Tetragonal NaLaGeO4 from first principles

NaLaGeO4 was derived from NaLaTiO4 (P4/nmm) by replacing Ti by Hf, then replacing Hf by Ge.

How was it computed?
Structure relaxed by r2SCAN in our DFT code. Also run on that structure: the hybrid HSE06 (VASP). Relaxed separately: PBEsol (our DFT code) and the machine-learned potential PET-OMat-S.

Computing times, on virtual CPUs of a shared AMD EPYC server
Method | k-points | One run
r2SCAN (our DFT code) | 8×8×2 | 62 s on 1 CPU
PBEsol (our DFT code) | 8×8×2 | 48 s on 1 CPU
r2SCAN (our DFT code, second run) | 8×8×2 | 40 s on 1 CPU
TASK (VASP) | 8×8×2 | not given
HSE06 (VASP) | 5×5×1 | not given
HSE06+BSE (VASP) | 6×6×2 | not given
PET-OMat-S | n/a | under 1 s on 1 CPU
One run is the wall time to compute the 14-atom cell from scratch, at fixed geometry with those k-points, plus any analysis of its bands, orbitals and charges, which differs between methods. The time of a method with +BSE in its name includes its semilocal bands and screening, but not the run whose gap it borrows.

Where are the atoms?
The crystal is tetragonal (P4/nmm). Its primitive cell in fractional coordinates:
a, b, c = 3.585, 3.585, 13.81 Å; α, β, γ = 90°, 90°, 90°
O 0.5 0 0.5698
O 0 0.5 0.4302
O 0.5 0 0.9083
O 0 0.5 0.0917
O 0 0 0.2592
O 0.5 0.5 0.7408
O 0.5 0.5 0.2592
O 0 0 0.7408
Na 0.5 0 0.0729
Na 0 0.5 0.9271
Ge 0.5 0 0.7836
Ge 0 0.5 0.2164
La 0.5 0 0.3908
La 0 0.5 0.6092

Na has 5 O at 2.27 to 2.55 Å; Ge has 5 O at 1.72 to 1.89 Å.

What does the calculation predict?
Band gap (eV): r2SCAN gives 2.21, HSE06 gives 3.32, PBEsol gives 1.61
Formation energy (eV/atom): r2SCAN gives −2.526, PBEsol gives −2.382
Volume per atom (Å³): r2SCAN gives 12.68, PBEsol gives 12.62, PET-OMat-S gives 13.07
Bulk modulus (GPa): PBEsol gives 127, PET-OMat-S gives 116
Harmonic-mean electron mass (m_e): r2SCAN gives 0.357, PBEsol gives 0.339
Harmonic-mean hole mass (m_e): r2SCAN gives 1.55, PBEsol gives 1.61
Shear modulus (GPa): PBEsol gives 62, PET-OMat-S gives 61

In r2SCAN the gap is indirect; the valence edge is mainly O p. Excitons were added by the Bethe-Salpeter equation (HSE06+BSE, in VASP), on r2SCAN bands moved rigidly to the gap of HSE06. The equation's k-mesh and limited bands can put its refractive index 5% off, or 10% near the absorption edge. HSE06's gap is often 1 to 3 eV too narrow in a wide-gap crystal, and about 1 eV in a thin film, which puts the excitons too low by as much, and an index up to 15% too high. In HSE06+BSE, the mean refractive index at 589 nm is 2.00.

What is known of its stability?
At 0 K, r2SCAN finds no imaginary vibration at the zone centre.